Relaxed structures: Sc3MnS6

In Sc3MnS6, one Sc atom in 9 (site 1 of 3) was replaced by Ti, Y or Hf. All runs used one cell of 30 atoms, in which the atoms and the lattice relaxed.

Sc3MnS6 (R3), spin-polarized, relaxed in r2SCAN:
{"group": "R3", "cell": {"a": 6.367, "c": 17.4}, "sites": [["Mn", "3a", 0, 0, 0.9993], ["S", "9b", 0.0047, 0.6982, 0.091], ["S", "9b", 0.0114, 0.3588, 0.2605], ["Sc", "3a", 0, 0, 0.1902], ["Sc", "3a", 0, 0, 0.4977], ["Sc", "3a", 0, 0, 0.689]]}

Sc3MnS6 (R3), spin-polarized, relaxed in PBEsol:
{"group": "R3", "cell": {"a": 6.274, "c": 17.161}, "sites": [["Mn", "3a", 0, 0, 0.0006], ["S", "9b", 0.0046, 0.3581, 0.2608], ["S", "9b", 0.0083, 0.7011, 0.0898], ["Sc", "3a", 0, 0, 0.1901], ["Sc", "3a", 0, 0, 0.499], ["Sc", "3a", 0, 0, 0.689]]}

Ti substituting for Sc (site 1 of 3) in Sc3MnS6 (R3), 1 in 9, spin-polarized, relaxed in r2SCAN:
30
Lattice="3.1724 -5.4947 0 3.1724 5.4947 0 0 0 17.4015" pbc="T T T"
Mn 0 0 0.03
S 2.218 -3.578 1.253
S 5.162 -1.785 1.253
S 2.137 -0.131 1.253
Sc 3.172 1.832 2.49
Sc 3.172 -1.832 2.924
S 4.112 0.152 4.229
S 1.248 1.858 4.229
S 4.157 3.485 4.229
Sc 0 0 5.431
Mn 3.172 1.832 5.81
S 2.011 0.079 7.059
S 5.271 1.702 7.059
S 2.235 3.714 7.059
Sc 3.172 -1.832 8.329
Sc 0 0 8.763
S 4.137 -3.534 10.019
S 1.216 -1.816 10.019
S 4.164 -0.145 10.019
Sc 3.172 1.832 11.2
Mn 3.172 -1.832 11.673
S 2.08 0.109 12.91
S 5.21 1.747 12.91
S 2.227 3.639 12.91
Ti 0 0 14.12
Sc 3.172 1.832 14.541
S 4.123 -3.84 15.741
S 0.957 -1.651 15.741
S 4.436 -0.004 15.741
Sc 3.172 -1.832 17.001

Ti substituting for Sc (site 1 of 3) in Sc3MnS6 (R3), 1 in 9, spin-polarized, relaxed in PBEsol:
30
Lattice="3.1238 -5.4106 0 3.1238 5.4106 0 0 0 17.1736" pbc="T T T"
S 2.199 -3.567 1.221
S 5.114 -1.723 1.221
S 2.059 -0.12 1.221
Sc 3.124 1.804 2.469
Sc 3.124 -1.804 2.864
S 4.032 0.137 4.189
S 1.227 1.851 4.189
S 4.113 3.423 4.189
Sc 0 0 5.359
Mn 3.124 1.804 5.717
S 2 0.105 6.973
S 5.156 1.679 6.973
S 2.215 3.626 6.973
Sc 3.124 -1.804 8.219
Sc 0 0 8.622
S 4.05 -3.479 9.92
S 1.21 -1.768 9.92
S 4.111 -0.164 9.92
Sc 3.124 1.804 11.074
Mn 3.124 -1.804 11.488
S 2.076 0.056 12.727
S 5.161 1.77 12.727
S 2.134 3.585 12.727
Ti 0 0 13.942
Sc 3.124 1.804 14.323
S 4.376 0.008 15.551
S 0.943 1.617 15.551
S 4.053 3.785 15.551
Sc 3.124 -1.804 16.782
Mn 0 0 17.165

Y substituting for Sc (site 1 of 3) in Sc3MnS6 (R3), 1 in 9, spin-polarized, relaxed in r2SCAN:
30
Lattice="3.2055 -5.5521 0 3.2055 5.5521 0 0 0 17.4395" pbc="T T T"
Mn 0 0 0.067
S 2.264 -3.625 1.311
S 5.213 -1.779 1.311
S 2.139 -0.148 1.311
Sc 3.205 1.851 2.507
Sc 3.205 -1.851 2.971
S 4.158 0.154 4.241
S 1.26 1.875 4.241
S 4.199 3.524 4.241
Sc 0 0 5.406
Mn 3.205 1.851 5.824
S 2.011 0.078 7.084
S 5.338 1.703 7.084
S 2.267 3.771 7.084
Sc 3.205 -1.851 8.263
Sc 0 0 8.726
S 4.141 -3.547 10.017
S 1.268 -1.813 10.017
S 4.207 -0.192 10.017
Sc 3.205 1.851 11.192
Mn 3.205 -1.851 11.568
S 2.416 0.045 12.853
S 5.164 2.07 12.853
S 2.036 3.437 12.853
Y 0 0 14.036
Sc 3.205 1.851 14.624
S 4.423 0.049 15.905
S 1.036 1.697 15.905
S 4.157 3.806 15.905
Sc 3.205 -1.851 17.087

Y substituting for Sc (site 1 of 3) in Sc3MnS6 (R3), 1 in 9, spin-polarized, relaxed in PBEsol:
30
Lattice="3.1609 -5.4749 0 3.1609 5.4749 0 0 0 17.1701" pbc="T T T"
Mn 0 0 0.034
S 2.256 -3.617 1.279
S 5.165 -1.713 1.279
S 2.062 -0.145 1.279
Sc 3.161 1.825 2.464
Sc 3.161 -1.825 2.907
S 4.08 0.15 4.187
S 1.251 1.866 4.187
S 4.152 3.459 4.187
Sc 0 0 5.318
Mn 3.161 1.825 5.714
S 2.006 0.106 6.962
S 5.227 1.685 6.962
S 2.249 3.685 6.962
Sc 3.161 -1.825 8.144
Sc 0 0 8.573
S 4.067 -3.506 9.881
S 1.252 -1.769 9.881
S 4.164 -0.2 9.881
Sc 3.161 1.825 11.017
Mn 3.161 -1.825 11.375
S 2.415 0.016 12.671
S 5.101 2.084 12.671
S 1.967 3.375 12.671
Y 0 0 13.797
Sc 3.161 1.825 14.378
S 4.384 0.067 15.689
S 1.027 1.645 15.689
S 4.072 3.763 15.689
Sc 3.161 -1.825 16.815

Hf substituting for Sc (site 1 of 3) in Sc3MnS6 (R3), 1 in 9, spin-polarized, relaxed in r2SCAN:
30
Lattice="3.1907 -5.5265 0 3.1907 5.5265 0 0 0 17.4597" pbc="T T T"
Mn 0 0 0.103
S 2.232 -3.584 1.306
S 5.179 -1.802 1.306
S 2.162 -0.141 1.306
Sc 3.191 1.842 2.506
Sc 3.191 -1.842 2.96
S 4.13 0.165 4.266
S 1.269 1.867 4.266
S 4.173 3.495 4.266
Sc 0 0 5.441
Mn 3.191 1.842 5.825
S 2.022 0.089 7.063
S 5.294 1.706 7.063
S 2.257 3.731 7.063
Sc 3.191 -1.842 8.329
Sc 0 0 8.774
S 4.16 -3.552 10.003
S 1.225 -1.827 10.003
S 4.187 -0.148 10.003
Sc 3.191 1.842 11.197
Mn 3.191 -1.842 11.657
S 2.16 0.113 12.907
S 5.204 1.814 12.907
S 2.208 3.6 12.907
Hf 0 0 14.191
Sc 3.191 1.842 14.569
S 4.414 0.018 15.839
S 0.999 1.695 15.839
S 4.159 3.814 15.839
Sc 3.191 -1.842 17.099

Hf substituting for Sc (site 1 of 3) in Sc3MnS6 (R3), 1 in 9, spin-polarized, relaxed in PBEsol:
30
Lattice="3.1436 -5.4448 0 3.1436 5.4448 0 0 0 17.2379" pbc="T T T"
Mn 0 0 0.065
S 2.213 -3.573 1.273
S 5.131 -1.741 1.273
S 2.086 -0.13 1.273
Sc 3.144 1.815 2.491
Sc 3.144 -1.815 2.908
S 4.052 0.149 4.224
S 1.246 1.861 4.224
S 4.132 3.435 4.224
Sc 0 0 5.367
Mn 3.144 1.815 5.739
S 2.008 0.112 6.979
S 5.186 1.683 6.979
S 2.236 3.649 6.979
Sc 3.144 -1.815 8.213
Sc 0 0 8.632
S 4.08 -3.499 9.903
S 1.217 -1.784 9.903
S 4.134 -0.163 9.903
Sc 3.144 1.815 11.063
Mn 3.144 -1.815 11.462
S 2.15 0.066 12.733
S 5.154 1.829 12.733
S 2.126 3.549 12.733
Hf 0 0 14.014
Sc 3.144 1.815 14.36
S 4.354 0.037 15.664
S 0.999 1.656 15.664
S 4.078 3.752 15.664
Sc 3.144 -1.815 16.893
